Relaxed structures: NaBiF4

In NaBiF4, one Bi atom in 4 was replaced by Si, Zn or Cd. All runs used one cell of 24 atoms, in which the atoms and the lattice relaxed.

NaBiF4 (R-3m), relaxed in r2SCAN (VASP):
{"group": "R-3m", "cell": {"a": 4.062, "c": 18.659}, "sites": [["Bi", "3b", 0, 0, 0.5], ["F", "6c", 0, 0, 0.1353], ["F", "6c", 0, 0, 0.3805], ["Na", "3a", 0, 0, 0]]}

Zn substituting for Bi in NaBiF4 (R-3m), 1 in 4, spin-polarized, relaxed in r2SCAN (VASP):
{"group": "R-3m", "cell": {"a": 8.001, "c": 18.1}, "sites": [["Bi", "9e", 0, 0.5, 0], ["F", "6c", 0, 0, 0.1024], ["F", "6c", 0, 0, 0.373], ["F", "18h", 0.0083, 0.5042, 0.8778], ["F", "18h", 0.0109, 0.5054, 0.3623], ["Na", "3b", 0, 0, 0.5], ["Na", "9d", 0, 0.5, 0.5], ["Zn", "3a", 0, 0, 0]]}

Zn substituting for Bi in NaBiF4 (R-3m), 1 in 4, spin-polarized, relaxed in LDA (GPAW):
{"group": "R-3m", "cell": {"a": 7.878, "c": 17.711}, "sites": [["Bi", "9e", 0, 0.5, 0], ["F", "6c", 0, 0, 0.1022], ["F", "6c", 0, 0, 0.3728], ["F", "18h", 0.008, 0.504, 0.8768], ["F", "18h", 0.0101, 0.505, 0.3627], ["Na", "3b", 0, 0, 0.5], ["Na", "9d", 0, 0.5, 0.5], ["Zn", "3a", 0, 0, 0]]}

Cd substituting for Bi in NaBiF4 (R-3m), 1 in 4, spin-polarized, relaxed in r2SCAN (VASP) (doubtful):
{"group": "R-3m", "cell": {"a": 8.025, "c": 18.386}, "sites": [["Bi", "9e", 0, 0.5, 0], ["Cd", "3a", 0, 0, 0], ["F", "6c", 0, 0, 0.1158], ["F", "6c", 0, 0, 0.3697], ["F", "18h", 0.0016, 0.5008, 0.12], ["F", "18h", 0.0114, 0.5057, 0.3643], ["Na", "3b", 0, 0, 0.5], ["Na", "9d", 0, 0.5, 0.5]]}

Cd substituting for Bi in NaBiF4 (R-3m), 1 in 4, spin-polarized, relaxed in LDA (GPAW):
{"group": "R-3m", "cell": {"a": 7.897, "c": 17.964}, "sites": [["Bi", "9e", 0, 0.5, 0], ["Cd", "3a", 0, 0, 0], ["F", "6c", 0, 0, 0.1156], ["F", "6c", 0, 0, 0.3701], ["F", "18h", 0.0009, 0.5004, 0.1212], ["F", "18h", 0.011, 0.5055, 0.3647], ["Na", "3b", 0, 0, 0.5], ["Na", "9d", 0, 0.5, 0.5]]}
